Orthorhombic La2Pt3Pd4 from first principles

The starting structure is a calculated one from the Alexandria database (agm003342281).

How was it computed?
Our DFT code relaxed the cell in r2SCAN, with our DFT code's soft PAW datasets, plane waves to 500 eV, Gaussian smearing of 0.1 eV. That geometry also served for the hybrid HSE06 (our DFT code). A copy was also relaxed with PBEsol (our DFT code) and the machine-learned potential MACE-MPA-0.

Computing times, on virtual CPUs of a shared AMD EPYC server
Method | k-points | One run
r2SCAN (our DFT code) | 8×8×8 | 2.1 min on 1 CPU
r2SCAN (VASP) | 8×8×8 | not given
PBEsol (our DFT code) | 8×8×8 | 89 s on 1 CPU
r2SCAN (our DFT code, second run) | 8×8×8 | 94 s on 1 CPU
r2SCAN-L (VASP) | 8×8×8 | not given
HSE06 (our DFT code) | 8×8×8 | 90 s on 16 CPUs
MACE-MPA-0 | n/a | under 1 s on 1 CPU
One run is the wall time to compute the 9-atom cell from scratch, at fixed geometry with those k-points, plus any analysis of its bands, orbitals and charges, which differs between methods.

A machine-learned potential finds that this structure, once disturbed, distorts and gains at least 28 meV per atom. HSE06 tends to make a metal's bands too wide and its moments too large, so a GGA is often nearer to measurement. The density of states is a broadened average over interpolated bands, and can be 20% or more from the value at the Fermi level itself.

Where are the atoms?
The crystal is orthorhombic (Fmmm). Its primitive cell in POSCAR format:
La2Pt3Pd4
1.0
0 4.6652 6.8922
2.6466 0 6.8922
2.6466 4.6652 0
Pd La Pt
4 2 3
Direct
0.338 0.0041 0.9959
0.662 0.9959 0.0041
0.0041 0.338 0.662
0.9959 0.662 0.338
0.3641 0.3641 0.6359
0.6359 0.6359 0.3641
0 0 0
0 0 0.5
0.5 0.5 0

What does the calculation predict?
Property | r2SCAN | HSE06 | PBEsol | MACE-MPA-0
Formation energy (eV/atom) | −0.836 | n/a | −0.753 | −0.800
Volume per atom (Å³) | 18.91 | n/a | 18.37 | 19.47
Density of states at E_F (states/eV per atom) | 0.41 | 0.31 | 0.49 | n/a
Highest phonon at Γ (cm⁻¹) | n/a | n/a | 233 | 203

It has no band gap in r2SCAN. It has none in HSE06 either.

What is known of its stability?
At 0 K, PBEsol finds it unstable against strain.